Relaxed structures: SrI2

In SrI2, one I atom in 16 (3-fold site) was replaced by Cl or Te. All runs used one cell of 24 atoms, in which the atoms and the lattice relaxed.

SrI2 (Pbca), relaxed in r2SCAN+D3(BJ) (our DFT code):
{"group": "Pbca", "cell": {"a": 7.911, "b": 15.235, "c": 8.267}, "sites": [["I", "8c", 0.0064, 0.0353, 0.7308], ["I", "8c", 0.1647, 0.7018, 0.3946], ["Sr", "8c", 0.2228, 0.1096, 0.0516]]}

SrI2 (Pbca), relaxed in AM05 (SIESTA):
{"group": "Pbca", "cell": {"a": 7.844, "b": 15.074, "c": 8.235}, "sites": [["I", "8c", 0.0063, 0.0354, 0.7295], ["I", "8c", 0.1692, 0.6973, 0.4015], ["Sr", "8c", 0.2229, 0.1097, 0.0527]]}

Cl substituting for I (3-fold site) in SrI2 (Pbca), 1 in 16, relaxed in HSE06 (our DFT code):
24
Lattice="-7.9672 0.0749 -0.0331 -0.0344 0.0788 -8.2174 0.1444 -15.4822 0.1461" pbc="T T T"
Sr -5.882 -9.578 -7.913
Sr -6.075 -1.571 -7.751
I -2.802 -10.865 -7.253
I -1.147 -3.094 -7.248
I 0.023 -7.262 -6.291
I -4.018 -7.259 -6.065
I -3.82 -14.865 -6.038
I -7.791 -14.828 -5.879
I -6.753 -10.844 -5.005
I -5.137 -3.092 -4.983
Sr -1.832 -9.368 -4.491
Sr -2.149 -1.634 -4.462
Sr -6.151 -5.956 -3.713
Sr -5.658 -13.542 -3.41
I -1.178 -4.538 -3.157
I -2.622 -12.193 -3.021
I -4.036 -8.192 -2.16
I -7.827 -0.384 -2.158
I -0.038 -8.241 -1.899
I -3.869 -0.314 -1.848
Cl -6.795 -12.164 -0.99
I -5.134 -4.497 -0.913
Sr -2.165 -6.005 -0.351
Sr -1.431 -13.655 -0.255

Cl substituting for I (3-fold site) in SrI2 (Pbca), 1 in 16, relaxed in PBEsol (our DFT code):
24
Lattice="-7.805 0.0797 -0.0355 -0.0367 0.0784 -8.1289 0.1552 -15.0174 0.148" pbc="T T T"
Sr -5.75 -9.264 -7.798
Sr -5.967 -1.502 -7.646
I -2.655 -10.467 -7.247
I -1.216 -2.934 -7.234
I -7.76 -6.905 -6.295
I -3.732 -14.347 -6.005
I -3.922 -6.985 -5.977
I -7.615 -14.317 -5.772
I -6.516 -10.438 -4.879
I -5.114 -2.934 -4.865
Sr -1.772 -9.062 -4.464
Sr -2.113 -1.553 -4.431
Sr -6.043 -5.8 -3.657
Sr -5.501 -13.141 -3.344
I -1.247 -4.463 -3.195
I -2.447 -11.887 -3.035
I -3.967 -8.002 -2.165
I -7.647 -0.44 -2.162
I -0.054 -8.046 -1.848
I -3.777 -0.358 -1.806
Cl -6.596 -11.835 -0.933
I -5.12 -4.418 -0.848
Sr -2.137 -5.847 -0.375
Sr -1.374 -13.287 -0.252

Cl substituting for I (3-fold site) in SrI2 (Pbca), 1 in 16, relaxed in r2SCAN (our DFT code):
24
Lattice="-7.9507 0.0748 -0.033 -0.0341 0.0756 -8.2447 0.1452 -15.3622 0.1416" pbc="T T T"
Sr -5.852 -9.497 -7.925
Sr -6.086 -1.551 -7.766
I -2.725 -10.752 -7.315
I -1.215 -3.044 -7.304
I 0.037 -7.168 -6.329
I -3.823 -14.711 -6.084
I -3.996 -7.167 -6.071
I -7.781 -14.676 -5.888
I -6.662 -10.729 -4.988
I -5.191 -3.043 -4.972
Sr -1.808 -9.283 -4.521
Sr -2.163 -1.606 -4.49
Sr -6.157 -5.926 -3.714
Sr -5.621 -13.447 -3.41
I -1.241 -4.528 -3.2
I -2.543 -12.127 -3.063
I -4.036 -8.168 -2.184
I -7.8 -0.419 -2.182
I -0.049 -8.218 -1.891
I -3.852 -0.353 -1.841
Cl -6.731 -12.094 -0.967
I -5.191 -4.488 -0.889
Sr -2.179 -5.973 -0.37
Sr -1.412 -13.572 -0.269

Cl substituting for I (3-fold site) in SrI2 (Pbca), 1 in 16, relaxed in r2SCAN+D3(BJ) (our DFT code):
24
Lattice="-7.8795 0.0732 -0.0329 -0.0339 0.0718 -8.2141 0.1428 -15.1439 0.1361" pbc="T T T"
Sr -5.788 -9.358 -7.883
Sr -6.047 -1.523 -7.73
I -2.652 -10.572 -7.321
I -1.258 -2.974 -7.308
I -7.83 -6.96 -6.359
I -3.799 -14.463 -6.09
I -3.951 -7.034 -6.036
I -7.716 -14.436 -5.851
I -6.551 -10.547 -4.941
I -5.192 -2.974 -4.928
Sr -1.778 -9.142 -4.517
Sr -2.155 -1.569 -4.486
Sr -6.115 -5.856 -3.693
Sr -5.552 -13.265 -3.387
I -1.282 -4.491 -3.222
I -2.465 -11.985 -3.077
I -4.008 -8.086 -2.192
I -7.722 -0.454 -2.19
I -0.059 -8.134 -1.871
I -3.811 -0.386 -1.823
Cl -6.63 -11.951 -0.936
I -5.196 -4.452 -0.863
Sr -2.172 -5.899 -0.384
Sr -1.393 -13.402 -0.275

Cl substituting for I (3-fold site) in SrI2 (Pbca), 1 in 16, relaxed in AM05 (SIESTA):
24
Lattice="-7.824 0.0793 -0.028 -0.0287 0.0772 -8.1853 0.1553 -14.9431 0.1476" pbc="T T T"
Sr -5.738 -9.228 -7.832
Sr -5.989 -1.488 -7.682
I -2.597 -10.363 -7.355
I -1.276 -2.852 -7.337
I -7.768 -6.864 -6.352
I -3.743 -14.234 -6.069
I -3.923 -6.939 -6.009
I -7.621 -14.225 -5.776
I -6.48 -10.342 -4.868
I -5.182 -2.854 -4.845
Sr -1.762 -9.023 -4.511
Sr -2.129 -1.536 -4.477
Sr -6.075 -5.771 -3.671
Sr -5.474 -13.071 -3.331
I -1.318 -4.501 -3.278
I -2.381 -11.88 -3.081
I -3.984 -7.984 -2.195
I -7.653 -0.455 -2.182
I -0.062 -8.026 -1.854
I -3.77 -0.383 -1.8
Cl -6.55 -11.841 -0.867
I -5.199 -4.451 -0.804
Sr -2.16 -5.815 -0.394
Sr -1.359 -13.236 -0.244

Te substituting for I (3-fold site) in SrI2 (Pbca), 1 in 16, spin-polarized, relaxed in HSE06 (our DFT code):
24
Lattice="-8.0291 0.0108 -0.005 -0.0052 -0.0193 -8.2507 0.0209 -15.6109 -0.0358" pbc="T T T"
Sr -6.198 -1.774 -7.864
Sr -5.827 -9.526 -7.832
I -2.868 -11.04 -7.323
I -1.178 -3.238 -7.318
I -4.008 -15.168 -6.358
I -7.987 -7.335 -6.316
I -8.004 -15.123 -6.161
I -3.964 -7.319 -6.058
I -5.188 -3.221 -5.059
I -6.851 -11.036 -5.039
Sr -1.834 -9.552 -4.55
Sr -2.17 -1.749 -4.534
Sr -5.812 -13.899 -3.759
Sr -6.19 -6.073 -3.725
I -2.792 -12.416 -3.25
I -1.17 -4.61 -3.198
I -4.031 -8.273 -2.193
I -7.997 -0.488 -2.203
I -0.023 -8.31 -1.947
I -3.982 -0.484 -1.945
Te -6.936 -12.251 -1.073
I -5.189 -4.607 -0.932
Sr -1.819 -13.856 -0.454
Sr -2.172 -6.074 -0.41

Te substituting for I (3-fold site) in SrI2 (Pbca), 1 in 16, spin-polarized, relaxed in PBEsol (our DFT code):
24
Lattice="-7.872 0.0094 -0.0081 -0.0083 -0.0332 -8.1677 0.0183 -15.0573 -0.0629" pbc="T T T"
Sr -6.103 -1.702 -7.765
Sr -5.681 -9.183 -7.733
I -2.701 -10.586 -7.329
I -1.257 -3.077 -7.313
I -3.956 -14.568 -6.368
I -7.812 -7.015 -6.298
I 0.008 -14.522 -6.105
I -3.871 -6.995 -5.965
I -6.618 -10.583 -4.921
I -5.183 -3.052 -4.945
Sr -1.774 -9.19 -4.536
Sr -2.148 -1.657 -4.524
Sr -5.683 -13.453 -3.722
Sr -6.095 -5.904 -3.67
I -2.649 -12.06 -3.333
I -1.242 -4.522 -3.234
I -3.968 -8.064 -2.214
I -7.828 -0.545 -2.217
I -0.04 -8.115 -1.892
I -3.885 -0.552 -1.896
Te -6.745 -11.826 -1.071
I -5.19 -4.522 -0.863
Sr -1.768 -13.38 -0.515
Sr -2.154 -5.899 -0.434

Te substituting for I (3-fold site) in SrI2 (Pbca), 1 in 16, spin-polarized, relaxed in r2SCAN (our DFT code):
24
Lattice="-8.0136 0.006 -0.0045 -0.0046 -0.0243 -8.2816 0.0116 -15.4702 -0.0457" pbc="T T T"
Sr -6.211 -1.751 -7.882
Sr -5.792 -9.439 -7.848
I -2.787 -10.912 -7.387
I -1.249 -3.187 -7.38
I -4.029 -14.989 -6.414
I -7.961 -7.237 -6.36
I -0.001 -14.956 -6.174
I -3.947 -7.216 -6.066
I -5.251 -3.169 -5.05
I -6.767 -10.914 -5.027
Sr -1.81 -9.453 -4.582
Sr -2.19 -1.72 -4.571
Sr -5.791 -13.801 -3.765
Sr -6.202 -6.041 -3.729
I -2.73 -12.338 -3.309
I -1.24 -4.599 -3.244
I -4.037 -8.246 -2.221
I -7.973 -0.534 -2.232
I -0.036 -8.283 -1.938
I -3.961 -0.53 -1.936
Te -6.864 -12.172 -1.047
I -5.253 -4.596 -0.909
Sr -1.805 -13.742 -0.484
Sr -2.192 -6.038 -0.428

Te substituting for I (3-fold site) in SrI2 (Pbca), 1 in 16, spin-polarized, relaxed in r2SCAN+D3(BJ) (our DFT code):
24
Lattice="-7.9396 0.0002 -0.0028 -0.0029 -0.0291 -8.2576 0.0006 -15.216 -0.0553" pbc="T T T"
Sr -5.717 -9.279 -7.812
Sr -6.174 -1.72 -7.848
I -2.7 -10.705 -7.399
I -1.3 -3.111 -7.389
I -4.023 -14.703 -6.434
I -7.879 -7.087 -6.363
I -0.026 -14.675 -6.147
I -3.902 -7.062 -6.03
I -6.648 -10.709 -4.986
I -5.261 -3.092 -5.006
Sr -1.777 -9.288 -4.582
Sr -2.189 -1.676 -4.573
Sr -5.733 -13.599 -3.75
Sr -6.166 -5.965 -3.709
I -2.659 -12.175 -3.345
I -1.288 -4.555 -3.265
I -4.012 -8.156 -2.236
I -7.892 -0.571 -2.243
I -0.047 -8.192 -1.915
I -3.914 -0.569 -1.911
Te -6.754 -12.004 -1.019
I -5.267 -4.559 -0.88
Sr -1.784 -13.53 -0.507
Sr -2.192 -5.957 -0.441

Te substituting for I (3-fold site) in SrI2 (Pbca), 1 in 16, spin-polarized, relaxed in AM05 (SIESTA):
24
Lattice="-7.8796 0.0052 -0.0041 -0.0043 -0.0465 -8.2381 0.0104 -14.9839 -0.0886" pbc="T T T"
Sr -5.67 -9.16 -7.786
Sr -6.129 -1.716 -7.822
I -2.628 -10.484 -7.447
I -1.327 -3.018 -7.424
I -3.987 -14.475 -6.485
I -7.816 -6.975 -6.367
I -0.006 -14.443 -6.175
I -3.87 -6.953 -6.005
I -6.552 -10.474 -4.906
I -5.255 -2.982 -4.939
Sr -1.76 -9.153 -4.588
Sr -2.172 -1.646 -4.583
Sr -5.675 -13.405 -3.768
Sr -6.119 -5.886 -3.693
I -2.572 -12.095 -3.463
I -1.309 -4.56 -3.313
I -3.982 -8.054 -2.253
I -7.832 -0.57 -2.253
I -0.048 -8.097 -1.894
I -3.88 -0.579 -1.894
Te -6.691 -11.82 -1.066
I -5.267 -4.569 -0.826
Sr -1.756 -13.31 -0.566
Sr -2.178 -5.877 -0.456
